Relaxed structures: KBaP

Biaxial strain was applied to KBaP in the (110) plane. Positive strain is tensile. The atoms and the rest of the lattice relaxed, so that the only stress is the imposed one.

KBaP (F-43m), relaxed in HSE06 (VASP):
{"group": "F-43m", "cell": {"a": 7.63}, "sites": [["Ba", "4b", 0, 0, 0.5], ["K", "4a", 0, 0, 0], ["P", "4d", 0.25, 0.25, 0.75]]}

KBaP (F-43m), relaxed in PBEsol (GPAW):
{"group": "F-43m", "cell": {"a": 7.547}, "sites": [["Ba", "4b", 0, 0, 0.5], ["K", "4a", 0, 0, 0], ["P", "4c", 0.25, 0.25, 0.25]]}

KBaP (F-43m), -2.4% biaxial strain in the (110) plane, relaxed in HSE06 (VASP):
{"group": "Imm2", "cell": {"a": 5.266, "b": 5.509, "c": 7.447}, "sites": [["Ba", "2a", 0, 0, 0.5032], ["K", "2a", 0, 0, 0.9962], ["P", "2b", 0, 0.5, 0.7506]]}

KBaP (F-43m), -2.4% biaxial strain in the (110) plane, relaxed in PBEsol (GPAW):
{"group": "Imm2", "cell": {"a": 5.209, "b": 5.453, "c": 7.366}, "sites": [["Ba", "2a", 0, 0, 0.496], ["K", "2a", 0, 0, 0.0043], ["P", "2b", 0, 0.5, 0.2497]]}

KBaP (F-43m), -2.4% biaxial strain in the (110) plane, relaxed in r2SCAN (VASP):
{"group": "Imm2", "cell": {"a": 5.27, "b": 5.517, "c": 7.453}, "sites": [["Ba", "2a", 0, 0, 0.5038], ["K", "2a", 0, 0, 0.9956], ["P", "2b", 0, 0.5, 0.7505]]}

KBaP (F-43m), -2.4% biaxial strain in the (110) plane, relaxed in LDA (SIESTA):
{"group": "Imm2", "cell": {"a": 5.129, "b": 5.389, "c": 7.254}, "sites": [["Ba", "2a", 0, 0, 0.5051], ["K", "2a", 0, 0, 0.9947], ["P", "2b", 0, 0.5, 0.7502]]}

KBaP (F-43m), -1.2% biaxial strain in the (110) plane, relaxed in HSE06 (VASP):
{"group": "Imm2", "cell": {"a": 5.331, "b": 5.45, "c": 7.539}, "sites": [["Ba", "2a", 0, 0, 0.5015], ["K", "2a", 0, 0, 0.9982], ["P", "2b", 0, 0.5, 0.7504]]}

KBaP (F-43m), -1.2% biaxial strain in the (110) plane, relaxed in PBEsol (GPAW):
{"group": "Imm2", "cell": {"a": 5.273, "b": 5.394, "c": 7.457}, "sites": [["Ba", "2a", 0, 0, 0.5019], ["K", "2a", 0, 0, 0.9979], ["P", "2b", 0, 0.5, 0.7502]]}

KBaP (F-43m), -1.2% biaxial strain in the (110) plane, relaxed in r2SCAN (VASP):
{"group": "Imm2", "cell": {"a": 5.335, "b": 5.458, "c": 7.545}, "sites": [["Ba", "2a", 0, 0, 0.5018], ["K", "2a", 0, 0, 0.9979], ["P", "2b", 0, 0.5, 0.7503]]}

KBaP (F-43m), -1.2% biaxial strain in the (110) plane, relaxed in LDA (SIESTA):
{"group": "Imm2", "cell": {"a": 5.192, "b": 5.321, "c": 7.343}, "sites": [["Ba", "2a", 0, 0, 0.5024], ["K", "2a", 0, 0, 0.9974], ["P", "2b", 0, 0.5, 0.7502]]}

KBaP (F-43m), +1.2% biaxial strain in the (110) plane, relaxed in HSE06 (VASP):
{"group": "Imm2", "cell": {"a": 5.341, "b": 5.46, "c": 7.722}, "sites": [["Ba", "2a", 0, 0, 0.5012], ["K", "2a", 0, 0, 0.9984], ["P", "2b", 0, 0.5, 0.7505]]}

KBaP (F-43m), +1.2% biaxial strain in the (110) plane, relaxed in PBEsol (GPAW):
{"group": "Imm2", "cell": {"a": 5.281, "b": 5.401, "c": 7.638}, "sites": [["Ba", "2a", 0, 0, 0.4984], ["K", "2a", 0, 0, 0.0019], ["P", "2b", 0, 0.5, 0.2497]]}

KBaP (F-43m), +1.2% biaxial strain in the (110) plane, relaxed in r2SCAN (VASP):
{"group": "Imm2", "cell": {"a": 5.344, "b": 5.465, "c": 7.728}, "sites": [["Ba", "2a", 0, 0, 0.5014], ["K", "2a", 0, 0, 0.9982], ["P", "2b", 0, 0.5, 0.7504]]}

KBaP (F-43m), +1.2% biaxial strain in the (110) plane, relaxed in LDA (SIESTA):
{"group": "Imm2", "cell": {"a": 5.192, "b": 5.318, "c": 7.521}, "sites": [["Ba", "2a", 0, 0, 0.5021], ["K", "2a", 0, 0, 0.9976], ["P", "2b", 0, 0.5, 0.7503]]}

KBaP (F-43m), +2.4% biaxial strain in the (110) plane, relaxed in HSE06 (VASP):
{"group": "Imm2", "cell": {"a": 5.29, "b": 5.525, "c": 7.813}, "sites": [["Ba", "2a", 0, 0, 0.5019], ["K", "2a", 0, 0, 0.997], ["P", "2b", 0, 0.5, 0.751]]}

KBaP (F-43m), +2.4% biaxial strain in the (110) plane, relaxed in PBEsol (GPAW):
{"group": "Imm2", "cell": {"a": 5.227, "b": 5.465, "c": 7.728}, "sites": [["Ba", "2a", 0, 0, 0.5028], ["K", "2a", 0, 0, 0.9965], ["P", "2b", 0, 0.5, 0.7507]]}

KBaP (F-43m), +2.4% biaxial strain in the (110) plane, relaxed in r2SCAN (VASP):
{"group": "Imm2", "cell": {"a": 5.291, "b": 5.529, "c": 7.82}, "sites": [["Ba", "2a", 0, 0, 0.5025], ["K", "2a", 0, 0, 0.9966], ["P", "2b", 0, 0.5, 0.7509]]}

KBaP (F-43m), +2.4% biaxial strain in the (110) plane, relaxed in LDA (SIESTA):
{"group": "Imm2", "cell": {"a": 5.13, "b": 5.381, "c": 7.61}, "sites": [["Ba", "2a", 0, 0, 0.504], ["K", "2a", 0, 0, 0.9954], ["P", "2b", 0, 0.5, 0.7506]]}

KBaP (F-43m), +2.4% biaxial strain in the (110) plane, other dimensions held, relaxed in HSE06 (VASP):
{"group": "Imm2", "cell": {"a": 5.395, "b": 5.525, "c": 7.813}, "sites": [["Ba", "2a", 0, 0, 0.5008], ["K", "2a", 0, 0, 0.9986], ["P", "2b", 0, 0.5, 0.7506]]}

KBaP (F-43m), +2.4% biaxial strain in the (110) plane, other dimensions held, relaxed in PBEsol (GPAW):
{"group": "Imm2", "cell": {"a": 5.337, "b": 5.465, "c": 7.728}, "sites": [["Ba", "2a", 0, 0, 0.5012], ["K", "2a", 0, 0, 0.9983], ["P", "2b", 0, 0.5, 0.7504]]}

KBaP (F-43m), +2.4% biaxial strain in the (110) plane, other dimensions held, relaxed in r2SCAN (VASP):
{"group": "Imm2", "cell": {"a": 5.4, "b": 5.529, "c": 7.82}, "sites": [["Ba", "2a", 0, 0, 0.5011], ["K", "2a", 0, 0, 0.9984], ["P", "2b", 0, 0.5, 0.7505]]}

KBaP (F-43m), +2.4% biaxial strain in the (110) plane, other dimensions held, relaxed in LDA (SIESTA):
{"group": "Imm2", "cell": {"a": 5.255, "b": 5.381, "c": 7.61}, "sites": [["Ba", "2a", 0, 0, 0.5017], ["K", "2a", 0, 0, 0.9979], ["P", "2b", 0, 0.5, 0.7503]]}
